Relaxed structures: Cu2ZnSnSe4

In Cu2ZnSnSe4, one Cu atom in 8 (site 1 of 2) was replaced by Sb or Te. All runs used one cell of 32 atoms, in which the atoms and the lattice relaxed.

Sb substituting for Cu (site 1 of 2) in Cu2ZnSnSe4 (I-4), 1 in 8, relaxed in r2SCAN:
{"group": "I-4", "cell": {"a": 8.196, "c": 23.177}, "sites": [["Cu", "2b", 0, 0, 0.5], ["Cu", "2c", 0, 0.5, 0.25], ["Cu", "2d", 0, 0.5, 0.75], ["Cu", "8g", 0.2373, 0.2487, 0.6286], ["Sb", "2a", 0, 0, 0], ["Se", "8g", 0.0178, 0.2763, 0.0695], ["Se", "8g", 0.0181, 0.7436, 0.8094], ["Se", "8g", 0.0186, 0.2443, 0.5591], ["Se", "8g", 0.0222, 0.7505, 0.3057], ["Sn", "8g", 0.2357, 0.756, 0.6305], ["Zn", "4e", 0, 0, 0.2464], ["Zn", "4f", 0, 0.5, 0.5044]]}

Sb substituting for Cu (site 1 of 2) in Cu2ZnSnSe4 (I-4), 1 in 8, relaxed in PBEsol:
{"group": "I-4", "cell": {"a": 8.135, "c": 23.006}, "sites": [["Cu", "2b", 0, 0, 0.5], ["Cu", "2c", 0, 0.5, 0.25], ["Cu", "2d", 0, 0.5, 0.75], ["Cu", "8g", 0.2371, 0.2484, 0.6286], ["Sb", "2a", 0, 0, 0], ["Se", "8g", 0.0202, 0.2779, 0.0694], ["Se", "8g", 0.0205, 0.7425, 0.8089], ["Se", "8g", 0.0209, 0.2425, 0.5589], ["Se", "8g", 0.024, 0.749, 0.3054], ["Sn", "8g", 0.2359, 0.7556, 0.6304], ["Zn", "4e", 0, 0, 0.2466], ["Zn", "4f", 0, 0.5, 0.505]]}

Te substituting for Cu (site 1 of 2) in Cu2ZnSnSe4 (I-4), 1 in 8, relaxed in r2SCAN:
32
Lattice="-5.6646 -5.8044 0.0593 -5.6736 5.8143 0.0098 0.0752 -5.7575 -11.5474" pbc="T T T"
Cu -5.667 -5.74 -11.493
Zn -2.782 -2.909 -11.412
Zn -8.412 -2.694 -11.168
Se -4.253 -7.051 -9.98
Se -7.164 -4.463 -10.038
Se -1.496 -4.425 -9.99
Se -4.253 -1.49 -10.026
Cu -8.549 -5.871 -8.574
Sn -5.702 -8.675 -8.531
Cu -2.832 -5.761 -8.496
Sn -5.642 -3.007 -8.49
Se -9.824 -4.386 -7.121
Se -7.181 -1.445 -7.096
Se -7.221 -7.206 -7.033
Se -4.159 -4.464 -6.952
Zn -5.712 0.075 -5.829
Cu -8.467 -2.952 -5.718
Cu -2.788 -2.933 -5.664
Zn -5.679 -5.882 -5.635
Se -4.27 -1.401 -4.487
Se -10.003 -1.688 -4.356
Se -6.984 -4.241 -4.287
Se -7.088 1.416 -4.328
Cu -5.74 -2.617 -2.993
Sn -2.867 0.081 -2.876
Cu -5.716 2.809 -2.929
Sn -8.633 -0.131 -2.746
Se -3.748 -3.37 -1.805
Se -1.334 -1.564 -1.451
Se -7.023 -1.553 -1.267
Se -4.388 1.486 -1.315
Te -4.981 -5.509 -0.77

Te substituting for Cu (site 1 of 2) in Cu2ZnSnSe4 (I-4), 1 in 8, relaxed in PBEsol:
32
Lattice="-5.6219 -5.7194 0.085 -5.6656 5.7632 0.0105 0.1196 -5.6651 -11.4458" pbc="T T T"
Cu -5.599 -5.634 -11.374
Zn -2.718 -2.867 -11.337
Zn -8.355 -2.63 -11.093
Se -7.134 -4.414 -9.971
Se -4.176 -1.434 -9.956
Se -4.19 -6.93 -9.906
Se -1.475 -4.406 -9.92
Cu -8.465 -5.753 -8.465
Sn -5.638 -8.549 -8.445
Cu -2.808 -5.671 -8.409
Sn -5.632 -2.945 -8.411
Se -9.72 -4.289 -7.034
Se -7.168 -1.369 -7.01
Se -7.173 -7.081 -6.947
Se -4.105 -4.386 -6.88
Zn -5.656 0.116 -5.778
Zn -5.633 -5.768 -5.559
Cu -2.75 -2.875 -5.614
Cu -8.433 -2.844 -5.625
Se -4.248 -1.395 -4.461
Se -6.951 -4.138 -4.252
Se -9.968 -1.615 -4.273
Se -7.013 1.472 -4.304
Cu -5.714 -2.57 -2.978
Cu -5.697 2.831 -2.863
Sn -2.854 0.091 -2.824
Sn -8.536 -0.077 -2.691
Se -3.72 -3.312 -1.859
Se -1.269 -1.52 -1.374
Se -4.419 1.503 -1.287
Se -6.94 -1.551 -1.231
Te -10.499 0.326 -0.568
